Relaxed structures: InGa6As7

In InGa6As7, one As atom in 14 (site 2 of 3) was replaced by C, Sb or Bi. All runs used one cell of 28 atoms, in which the atoms and the lattice relaxed.

C substituting for As (site 2 of 3) in InGa6As7 (R3), 1 in 14, relaxed in r2SCAN (VASP):
{"group": "R3", "cell": {"a": 10.538, "c": 19.695}, "sites": [["As", "3a", 0, 0, 0.5119], ["As", "9b", 0.0497, 0.8074, 0.1868], ["As", "9b", 0.0587, 0.7999, 0.6864], ["As", "9b", 0.1378, 0.4185, 0.018], ["As", "9b", 0.1435, 0.4327, 0.5202], ["C", "3a", 0, 0, 0.0101], ["Ga", "9b", 0.0443, 0.8064, 0.8096], ["Ga", "9b", 0.0503, 0.8136, 0.3114], ["Ga", "9b", 0.1393, 0.4265, 0.1424], ["Ga", "9b", 0.1728, 0.4686, 0.6456], ["In", "3a", 0, 0, 0.123], ["In", "3a", 0, 0, 0.6437]]}

C substituting for As (site 2 of 3) in InGa6As7 (R3), 1 in 14, relaxed in PBEsol (VASP):
{"group": "R3", "cell": {"a": 10.516, "c": 19.664}, "sites": [["As", "3a", 0, 0, 0.5119], ["As", "9b", 0.0492, 0.8076, 0.1868], ["As", "9b", 0.0595, 0.8004, 0.6861], ["As", "9b", 0.1375, 0.418, 0.018], ["As", "9b", 0.1434, 0.4327, 0.5205], ["C", "3a", 0, 0, 0.0103], ["Ga", "9b", 0.0442, 0.8067, 0.8094], ["Ga", "9b", 0.0505, 0.8137, 0.3114], ["Ga", "9b", 0.1392, 0.4262, 0.1424], ["Ga", "9b", 0.1731, 0.4696, 0.6458], ["In", "3a", 0, 0, 0.1228], ["In", "3a", 0, 0, 0.6436]]}

Sb substituting for As (site 2 of 3) in InGa6As7 (R3), 1 in 14, relaxed in r2SCAN (VASP):
{"group": "R3", "cell": {"a": 10.782, "c": 19.956}, "sites": [["As", "3a", 0, 0, 0.5109], ["As", "9b", 0.05, 0.802, 0.6884], ["As", "9b", 0.053, 0.7993, 0.1887], ["As", "9b", 0.1396, 0.4259, 0.5159], ["As", "9b", 0.1412, 0.432, 0.0161], ["Ga", "9b", 0.0433, 0.8053, 0.3115], ["Ga", "9b", 0.0467, 0.8086, 0.8118], ["Ga", "9b", 0.1323, 0.4167, 0.6393], ["Ga", "9b", 0.1428, 0.4303, 0.1399], ["In", "3a", 0, 0, 0.1499], ["In", "3a", 0, 0, 0.6428], ["Sb", "3a", 0, 0, 0.0117]]}

Sb substituting for As (site 2 of 3) in InGa6As7 (R3), 1 in 14, relaxed in PBEsol (VASP):
{"group": "R3", "cell": {"a": 10.762, "c": 19.918}, "sites": [["As", "3a", 0, 0, 0.5109], ["As", "9b", 0.0501, 0.8021, 0.6885], ["As", "9b", 0.053, 0.7994, 0.1886], ["As", "9b", 0.1398, 0.4258, 0.5159], ["As", "9b", 0.1413, 0.4321, 0.016], ["Ga", "9b", 0.0433, 0.8052, 0.3115], ["Ga", "9b", 0.047, 0.809, 0.8119], ["Ga", "9b", 0.1321, 0.4165, 0.6393], ["Ga", "9b", 0.1429, 0.4302, 0.1398], ["In", "3a", 0, 0, 0.1499], ["In", "3a", 0, 0, 0.6428], ["Sb", "3a", 0, 0, 0.0117]]}

Bi substituting for As (site 2 of 3) in InGa6As7 (R3), 1 in 14, relaxed in r2SCAN (VASP):
{"group": "R3", "cell": {"a": 10.82, "c": 20.018}, "sites": [["As", "3a", 0, 0, 0.5108], ["As", "9b", 0.0491, 0.8022, 0.6887], ["As", "9b", 0.0532, 0.7986, 0.1889], ["As", "9b", 0.1392, 0.4251, 0.5157], ["As", "9b", 0.1413, 0.4333, 0.0158], ["Bi", "3a", 0, 0, 0.0118], ["Ga", "9b", 0.0424, 0.8043, 0.3115], ["Ga", "9b", 0.047, 0.8089, 0.812], ["Ga", "9b", 0.1285, 0.4117, 0.6387], ["Ga", "9b", 0.1431, 0.4306, 0.1395], ["In", "3a", 0, 0, 0.1523], ["In", "3a", 0, 0, 0.6428]]}

Bi substituting for As (site 2 of 3) in InGa6As7 (R3), 1 in 14, relaxed in PBEsol (VASP):
{"group": "R3", "cell": {"a": 10.79, "c": 19.966}, "sites": [["As", "3a", 0, 0, 0.5109], ["As", "9b", 0.0491, 0.8023, 0.6888], ["As", "9b", 0.0534, 0.7988, 0.1889], ["As", "9b", 0.1393, 0.4249, 0.5157], ["As", "9b", 0.1414, 0.4335, 0.0158], ["Bi", "3a", 0, 0, 0.0117], ["Ga", "9b", 0.0423, 0.8041, 0.3115], ["Ga", "9b", 0.0474, 0.8093, 0.8122], ["Ga", "9b", 0.1281, 0.411, 0.6387], ["Ga", "9b", 0.1432, 0.4305, 0.1393], ["In", "3a", 0, 0, 0.1523], ["In", "3a", 0, 0, 0.6428]]}
